Relaxed structures: Cs2RbAsF6

Biaxial strain was applied to Cs2RbAsF6 in the (110) plane. Positive strain is tensile. Indices refer to the conventional cell of the ordered crystal (Fm-3m). The atoms and the rest of the lattice relaxed, so that the only stress is the imposed one.

Cs2RbAsF6 (Fm-3m), -2.4% biaxial strain in the (110) plane, relaxed in HSE06 (VASP):
{"group": "Immm", "cell": {"a": 6.556, "b": 6.881, "c": 9.271}, "sites": [["As", "2c", 0, 0, 0.5], ["Cs", "4j", 0, 0.5, 0.2468], ["F", "4i", 0, 0, 0.2812], ["F", "8n", 0.2213, 0.2121, 0.5], ["Rb", "2a", 0, 0, 0]]}

Cs2RbAsF6 (Fm-3m), -2.4% biaxial strain in the (110) plane, relaxed in PBEsol (Quantum ESPRESSO):
{"group": "Immm", "cell": {"a": 6.485, "b": 6.816, "c": 9.171}, "sites": [["As", "2c", 0, 0, 0.5], ["Cs", "4j", 0, 0.5, 0.2455], ["F", "4i", 0, 0, 0.2784], ["F", "8n", 0.225, 0.2142, 0.5], ["Rb", "2a", 0, 0, 0]]}

Cs2RbAsF6 (Fm-3m), -2.4% biaxial strain in the (110) plane, relaxed in r2SCAN (VASP):
{"group": "Immm", "cell": {"a": 6.502, "b": 6.824, "c": 9.195}, "sites": [["As", "2c", 0, 0, 0.5], ["Cs", "4j", 0, 0.5, 0.2485], ["F", "4i", 0, 0, 0.2796], ["F", "8n", 0.2232, 0.2142, 0.5], ["Rb", "2a", 0, 0, 0]]}

Cs2RbAsF6 (Fm-3m), -1.2% biaxial strain in the (110) plane, relaxed in HSE06 (VASP):
{"group": "Immm", "cell": {"a": 6.636, "b": 6.798, "c": 9.385}, "sites": [["As", "2c", 0, 0, 0.5], ["Cs", "4j", 0, 0.5, 0.248], ["F", "4i", 0, 0, 0.2824], ["F", "8n", 0.2188, 0.2141, 0.5], ["Rb", "2a", 0, 0, 0]]}

Cs2RbAsF6 (Fm-3m), -1.2% biaxial strain in the (110) plane, relaxed in PBEsol (Quantum ESPRESSO):
{"group": "Immm", "cell": {"a": 6.564, "b": 6.731, "c": 9.283}, "sites": [["As", "2c", 0, 0, 0.5], ["Cs", "4j", 0, 0.5, 0.247], ["F", "4i", 0, 0, 0.2796], ["F", "8n", 0.2223, 0.2164, 0.5], ["Rb", "2a", 0, 0, 0]]}

Cs2RbAsF6 (Fm-3m), -1.2% biaxial strain in the (110) plane, relaxed in r2SCAN (VASP):
{"group": "Immm", "cell": {"a": 6.582, "b": 6.743, "c": 9.308}, "sites": [["As", "2c", 0, 0, 0.5], ["Cs", "4j", 0, 0.5, 0.2488], ["F", "4i", 0, 0, 0.2806], ["F", "8n", 0.2208, 0.216, 0.5], ["Rb", "2a", 0, 0, 0]]}

Cs2RbAsF6 (Fm-3m), +1.2% biaxial strain in the (110) plane, relaxed in HSE06 (VASP):
{"group": "Immm", "cell": {"a": 6.636, "b": 6.797, "c": 9.613}, "sites": [["As", "2c", 0, 0, 0.5], ["Cs", "4j", 0, 0.5, 0.2469], ["F", "4i", 0, 0, 0.2852], ["F", "8n", 0.2189, 0.2134, 0.5], ["Rb", "2a", 0, 0, 0]]}

Cs2RbAsF6 (Fm-3m), +1.2% biaxial strain in the (110) plane, relaxed in PBEsol (Quantum ESPRESSO):
{"group": "Immm", "cell": {"a": 6.558, "b": 6.724, "c": 9.509}, "sites": [["As", "2c", 0, 0, 0.5], ["Cs", "4j", 0, 0.5, 0.2454], ["F", "4i", 0, 0, 0.2822], ["F", "8n", 0.2225, 0.2158, 0.5], ["Rb", "2a", 0, 0, 0]]}

Cs2RbAsF6 (Fm-3m), +1.2% biaxial strain in the (110) plane, relaxed in r2SCAN (VASP):
{"group": "Immm", "cell": {"a": 6.582, "b": 6.741, "c": 9.534}, "sites": [["As", "2c", 0, 0, 0.5], ["Cs", "4j", 0, 0.5, 0.248], ["F", "4i", 0, 0, 0.2831], ["F", "8n", 0.2206, 0.2155, 0.5], ["Rb", "2a", 0, 0, 0]]}

Cs2RbAsF6 (Fm-3m), +2.4% biaxial strain in the (110) plane, relaxed in HSE06 (VASP):
{"group": "Immm", "cell": {"a": 6.559, "b": 6.878, "c": 9.727}, "sites": [["As", "2c", 0, 0, 0.5], ["Cs", "4j", 0, 0.5, 0.2429], ["F", "4i", 0, 0, 0.2867], ["F", "8n", 0.2216, 0.2105, 0.5], ["Rb", "2a", 0, 0, 0]]}

Cs2RbAsF6 (Fm-3m), +2.4% biaxial strain in the (110) plane, relaxed in PBEsol (Quantum ESPRESSO):
{"group": "Immm", "cell": {"a": 6.477, "b": 6.804, "c": 9.622}, "sites": [["As", "2c", 0, 0, 0.5], ["Cs", "4j", 0, 0.5, 0.2399], ["F", "4i", 0, 0, 0.2837], ["F", "8n", 0.226, 0.2123, 0.5], ["Rb", "2a", 0, 0, 0]]}

Cs2RbAsF6 (Fm-3m), +2.4% biaxial strain in the (110) plane, relaxed in r2SCAN (VASP):
{"group": "Immm", "cell": {"a": 6.505, "b": 6.821, "c": 9.647}, "sites": [["As", "2c", 0, 0, 0.5], ["Cs", "4j", 0, 0.5, 0.2453], ["F", "4i", 0, 0, 0.2844], ["F", "8n", 0.2231, 0.2128, 0.5], ["Rb", "2a", 0, 0, 0]]}

Cs2RbAsF6 (Fm-3m), +2.4% biaxial strain in the (110) plane, other dimensions held, relaxed in HSE06 (VASP):
{"group": "Immm", "cell": {"a": 6.717, "b": 6.878, "c": 9.727}, "sites": [["As", "2c", 0, 0, 0.5], ["Cs", "4j", 0, 0.5, 0.245], ["F", "4i", 0, 0, 0.287], ["F", "8n", 0.2176, 0.2113, 0.5], ["Rb", "2a", 0, 0, 0]]}

Cs2RbAsF6 (Fm-3m), +2.4% biaxial strain in the (110) plane, other dimensions held, relaxed in PBEsol (Quantum ESPRESSO):
{"group": "Immm", "cell": {"a": 6.644, "b": 6.804, "c": 9.622}, "sites": [["As", "2c", 0, 0, 0.5], ["Cs", "4j", 0, 0.5, 0.2423], ["F", "4i", 0, 0, 0.284], ["F", "8n", 0.2216, 0.2133, 0.5], ["Rb", "2a", 0, 0, 0]]}

Cs2RbAsF6 (Fm-3m), +2.4% biaxial strain in the (110) plane, other dimensions held, relaxed in r2SCAN (VASP):
{"group": "Immm", "cell": {"a": 6.662, "b": 6.821, "c": 9.647}, "sites": [["As", "2c", 0, 0, 0.5], ["Cs", "4j", 0, 0.5, 0.2464], ["F", "4i", 0, 0, 0.2848], ["F", "8n", 0.2193, 0.2135, 0.5], ["Rb", "2a", 0, 0, 0]]}
